Computed properties of BiAsSe2 (P3m1)

The starting structure is that of BiSe (P-3m1), with 1/2 of the Bi replaced by As in one ordered arrangement.

Method
Our DFT code relaxed the cell in PBE+D3(BJ), with our DFT code's soft PAW datasets, plane waves to 420 eV, Gaussian smearing of 0.1 eV.

Computing times, on virtual CPUs of a shared Intel Xeon (Granite Rapids) server
Method | k-points | One run
PBE+D3(BJ) (our DFT code) | 9×9×2 | 4.9 min on 1 CPU
r2SCAN+rVV10 (VASP) | 9×9×2 | not given
HSE06 (VASP) | 5×5×1 | not given
One run is the wall time to compute the 12-atom cell from scratch, at fixed geometry with those k-points, plus any analysis of its bands, orbitals and charges, which differs between methods.

Structure
The crystal is trigonal (P3m1). Its primitive cell in extended XYZ format, in Å:
12
Lattice="4 0 0 -2 3.4641 0 0 0 22.0615" pbc="T T T"
As 0 0 10.128
As 0 2.309 19.543
As 0 2.309 2.589
Se 0 2.309 14.228
Se 0 2.309 7.883
Se 0 0 4.231
Se 2 1.155 17.854
Se 0 0 20.874
Se 2 1.155 1.239
Bi 2 1.155 11.66
Bi 0 0 15.925
Bi 2 1.155 6.215

Properties
Property | PBE+D3(BJ)
Formation energy (eV/atom) | −0.188
Volume per atom (Å³) | 25.47

It has no band gap in PBE+D3(BJ).